Relaxed structures: MoReS3Te

One point defect at a time was put into MoReS3Te: Mo interstitial; Li interstitial. The perfect cell has 24 atoms. Its lattice was held, and the atoms relaxed.

MoReS3Te (Pm), relaxed in optB88-vdW (CP2K):
{"group": "Pm", "cell": {"a": 5.673, "b": 3.286, "c": 13.288, "beta": 90.65}, "sites": [["Mo", "1a", 0.3133, 0, 0.7528], ["Mo", "1b", 0.1841, 0.5, 0.2477], ["Re", "1a", 0.6505, 0, 0.2471], ["Re", "1b", 0.8549, 0.5, 0.7512], ["S", "1a", 0.3306, 0, 0.1276], ["S", "1a", 0.3398, 0, 0.3667], ["S", "1a", 0.6645, 0, 0.6463], ["S", "1b", 0.168, 0.5, 0.8706], ["S", "1b", 0.829, 0.5, 0.1366], ["S", "1b", 0.8331, 0.5, 0.3589], ["Te", "1a", 0.6693, 0, 0.8992], ["Te", "1b", 0.1629, 0.5, 0.5955]]}

A neutral Mo interstitial in MoReS3Te (Pm), 24-atom cell, relaxed in r2SCAN+rVV10 (our DFT code):
25
Lattice="0 6.4579 0 -5.614 3.229 -0.0205 0.0474 3.229 13.1914" pbc="T T T"
S -1.494 3.223 1.651
S -4.271 4.843 1.729
S -1.494 6.464 1.651
S -4.287 8.072 1.72
Mo -0.597 1.614 3.207
Re -3.317 3.196 3.17
Mo -0.585 4.843 3.191
Re -3.317 6.491 3.17
S -1.523 3.238 4.713
S -4.267 4.843 4.67
S -1.523 6.449 4.713
S -4.283 8.072 4.847
Mo -4.277 8.072 7.094
Te -1.195 4.843 7.743
Te -1.272 8.072 7.8
S -3.95 6.354 8.563
S -3.95 9.79 8.563
Mo -1.937 6.477 9.95
Re -4.934 8.072 9.941
Mo -1.937 9.668 9.95
Re -5.176 11.301 9.963
S -1.107 4.843 11.453
S -1.23 8.072 11.579
Te -3.954 6.432 11.811
Te -3.954 9.713 11.811

A neutral Mo interstitial in MoReS3Te (Pm), 24-atom cell, relaxed in rVV10 (our DFT code):
25
Lattice="0 6.5519 0 -5.6824 3.2759 -0.0263 0.0614 3.2759 13.226" pbc="T T T"
S -1.503 3.268 1.602
S -1.503 6.56 1.602
S -4.327 4.914 1.691
S -4.333 8.19 1.698
Mo -0.61 1.638 3.192
Re -3.343 3.255 3.152
Mo -0.608 4.914 3.172
Re -3.343 6.572 3.152
S -1.538 3.284 4.724
S -4.325 4.914 4.676
S -1.538 6.544 4.724
S -4.338 8.19 4.841
Mo -4.323 8.19 7.116
Te -1.214 4.914 7.737
Te -1.26 8.19 7.799
S -3.98 6.438 8.587
S -3.98 9.941 8.587
Mo -1.946 6.576 9.999
Re -4.975 8.19 9.985
Mo -1.946 9.803 9.999
Re -5.241 11.466 10.011
S -1.111 4.914 11.519
S -1.241 8.19 11.663
Te -3.994 6.525 11.892
Te -3.994 9.855 11.892

A neutral Li interstitial in MoReS3Te (Pm), 24-atom cell, relaxed in r2SCAN+rVV10 (our DFT code):
25
Lattice="0 6.4579 0 -5.614 3.229 -0.0205 0.0474 3.229 13.1914" pbc="T T T"
S -1.851 3.226 1.603
S -1.851 6.461 1.603
S -4.677 4.843 1.723
S -4.682 8.072 1.735
Mo -1.051 1.614 3.205
Re -3.611 3.239 3.173
Mo -1.082 4.843 3.207
Re -3.611 6.448 3.173
S -4.672 4.843 4.639
S -4.68 8.072 4.602
S -1.897 3.218 4.795
S -1.897 6.469 4.795
Li -3.733 8.072 6.805
Te -0.81 8.072 7.85
Te -0.856 4.843 7.887
S -3.602 6.445 8.613
S -3.602 9.7 8.613
Re -4.755 8.072 9.944
Re -4.787 11.301 9.939
Mo -1.582 6.486 9.977
Mo -1.582 9.659 9.977
S -0.852 4.843 11.556
S -0.843 8.072 11.599
Te -3.633 6.453 11.82
Te -3.633 9.692 11.82

A neutral Li interstitial in MoReS3Te (Pm), 24-atom cell, relaxed in rVV10 (our DFT code):
25
Lattice="0 6.5519 0 -5.6824 3.2759 -0.0263 0.0614 3.2759 13.226" pbc="T T T"
S -1.867 3.274 1.584
S -1.867 6.553 1.584
S -4.739 4.914 1.706
S -4.735 8.19 1.721
Mo -1.07 1.638 3.215
Re -3.652 3.292 3.179
Mo -1.095 4.914 3.216
Re -3.652 6.536 3.179
S -4.736 8.19 4.628
S -4.735 4.914 4.67
S -1.921 3.266 4.834
S -1.921 6.562 4.834
Li -3.772 8.19 6.817
Te -0.8 8.19 7.829
Te -0.861 4.914 7.867
S -3.63 6.54 8.609
S -3.63 9.84 8.609
Mo -1.593 6.583 10
Re -4.797 8.19 9.962
Mo -1.593 9.797 10
Re -4.826 11.466 9.956
S -0.851 4.914 11.601
S -0.838 8.19 11.644
Te -3.667 6.548 11.884
Te -3.667 9.832 11.884

A neutral Li interstitial in MoReS3Te (Pm), 24-atom cell, relaxed in optB88-vdW (CP2K):
25
Lattice="0 6.5715 0 -5.673 3.2858 -0.0322 0.0749 3.2858 13.2874" pbc="T T T"
S -1.865 3.282 1.608
S -1.865 6.576 1.608
S -4.713 4.929 1.723
S -4.72 8.214 1.735
Mo -1.054 1.643 3.227
Re -3.652 3.296 3.189
Mo -1.09 4.929 3.227
Re -3.652 6.561 3.189
S -4.722 8.214 4.628
S -4.712 4.929 4.669
S -1.921 3.273 4.832
S -1.921 6.584 4.832
Li -3.752 8.214 6.841
Te -0.847 4.929 7.915
Te -0.784 8.214 7.869
S -3.622 6.56 8.669
S -3.622 9.868 8.669
Mo -1.575 6.608 10.045
Re -4.778 8.214 10.006
Mo -1.575 9.821 10.045
Re -4.812 11.5 10.003
S -0.838 4.929 11.635
S -0.824 8.214 11.687
Te -3.655 6.567 11.927
Te -3.655 9.861 11.927
